Relaxed structures: WO2

One point defect at a time was put into WO2: O interstitial; Cu interstitial. The perfect cell has 24 atoms. Its lattice was held, and the atoms relaxed.

A neutral O interstitial in WO2 (P63/mmc), 24-atom cell, relaxed in rev-vdW-DF2 (VASP):
25
Lattice="5.6641 0 0 -2.832 4.9052 0 0 0 10.0397" pbc="T T T"
O 3.994 0.648 1.269
O 1.162 0.653 1.274
O -0.25 3.098 1.274
O 2.559 3.09 1.283
W -0.255 1.465 2.509
W 2.576 1.464 2.512
W -1.674 3.916 2.505
W 1.159 3.918 2.512
O 1.16 0.643 3.747
O 3.994 0.648 3.744
O -0.26 3.102 3.747
O 2.577 3.1 3.748
O 0.219 1.739 6.174
O 3.082 1.724 6.163
O -1.215 4.181 6.247
O 1.638 4.226 6.163
W 1.652 0.946 7.403
W 4.477 0.927 7.42
W 0.249 3.376 7.403
W 3.015 3.353 7.449
O 0.235 1.748 8.646
O 3.017 1.716 8.627
O 1.598 4.174 8.627
O -0.68 4.49 8.868
O -1.875 3.8 9.238

A neutral Cu interstitial in WO2 (P63/mmc), 24-atom cell, relaxed in rev-vdW-DF2 (VASP):
{"group": "P-3m1", "cell": {"a": 5.664, "c": 10.04}, "sites": [["Cu", "1b", 0, 0, 0.5], ["O", "2d", "1/3", "2/3", 0.1129], ["O", "2d", "1/3", "2/3", 0.3591], ["O", "6i", 0.1673, 0.3346, 0.6407], ["O", "6i", 0.1676, 0.3351, 0.8874], ["W", "2c", 0, 0, 0.2313], ["W", "6i", 0.0007, 0.5003, 0.2351]]}
